BaPd2Ge (R-3m)

BaPd2Ge was derived from BaPd2Ga (R-3m) by replacing Ga by Ge.

How was it computed?
The DFT code relaxed the cell in r2SCAN, with the DFT code's soft PAW datasets, plane waves to 500 eV, Gaussian smearing of 0.1 eV. A copy was also relaxed with the hybrid HSE06.

Computing times, on virtual CPUs of a shared AMD EPYC server
Method | k-points | One run
r2SCAN | 10×10×10 | 58 s on 1 CPU
r2SCAN+rVV10 | 10×10×10 | 34 s on 1 CPU
HSEsol | 8×8×8 | 54 s on 4 CPUs
HSE06 | 8×8×8 | 44 s on 6 CPUs
One run is the wall time to compute the 4-atom cell from scratch, at fixed geometry with those k-points, plus any analysis of its bands, orbitals and charges, which differs between methods.

The plasma energy is the unscreened one, from the bands' slopes on the Fermi surface, which was sampled on a fine grid of its own, and not on the k-mesh. It is not the plasmon's energy, which is shifted by transitions between bands. Among metals that have been measured, Drude fits to optical data mostly come within 10% of such values for simple and noble metals. They are up to about 40% lower for transition metals and their compounds, and lower still for strongly correlated ones. The mean over directions is a root mean square, and can be far from the value in any one direction: here the values in the basal plane and along c differ by a factor of up to 4.3. The resistivity is only the part that phonons cause in a perfect, ordered crystal, by the Boltzmann equation with harmonic phonons and no thermal expansion. In tests, half of 74 compounds measured 1.1 to 2 times r2SCAN's value, or 1.2 to 2.1 times PBEsol's, in part from their defects. A quarter measured more, carbides often several times as much, and a few about a third less than was computed. The mean over directions is the inverse of the mean conductivity, and is near a polycrystal's value. HSE06 tends to make a metal's bands too wide and its moments too large, so a GGA is often nearer to measurement.

What does the calculation predict?
Property | r2SCAN | HSE06
Formation energy (eV/atom) | −0.685 | −0.778
Volume per atom (Å³) | 23.48 | 23.50
Resistivity from phonons at 300 K (mean over directions), in μΩ cm | 19.5 | n/a
Drude plasma energy (mean over directions), in eV | 5.77 | n/a

It has no band gap in r2SCAN. It has none in HSEsol or HSE06 either.

What is known of its stability?
At 0 K, r2SCAN finds no imaginary vibration in a supercell of 256 atoms.

Where are the atoms?
The crystal is trigonal (R-3m). Its primitive cell in fractional coordinates:
a, b, c = 4.406, 4.406, 6.138 Å; α, β, γ = 90°, 111.04°, 120°
Ge 0 0.5 0.5
Pd 0.392 0.196 0.588
Pd 0.608 0.804 0.412
Ba 0 0 0